Relaxed structures: P2Se3

In P2Se3, every Se atom was replaced by S or Te. Each began in the structure of P2Se3, and the atoms and the lattice relaxed within its symmetry.

P2S3 (P21/c), relaxed in PBE+D3(BJ) (VASP):
{"group": "P2_1/c", "cell": {"a": 5.206, "b": 12.83, "c": 8.017, "beta": 126.35}, "sites": [["P", "4e", 0.2709, 0.081, 0.3168], ["P", "4e", 0.4605, 0.1509, 0.9757], ["S", "4e", 0.0841, 0.6457, 0.4784], ["S", "4e", 0.3635, 0.5772, 0.234], ["S", "4e", 0.4547, 0.1898, 0.5631]]}

P2S3 (P21/c), held on the lattice of P2Se3, relaxed in PBE+D3(BJ) (VASP):
{"group": "P2_1/c", "cell": {"a": 5.507, "b": 13.313, "c": 8.252, "beta": 125.62}, "sites": [["P", "4e", 0.2699, 0.0902, 0.2953], ["P", "4e", 0.4854, 0.156, 0.9686], ["S", "4e", 0.0794, 0.6537, 0.4839], ["S", "4e", 0.3889, 0.5822, 0.2599], ["S", "4e", 0.4536, 0.1908, 0.542]]}
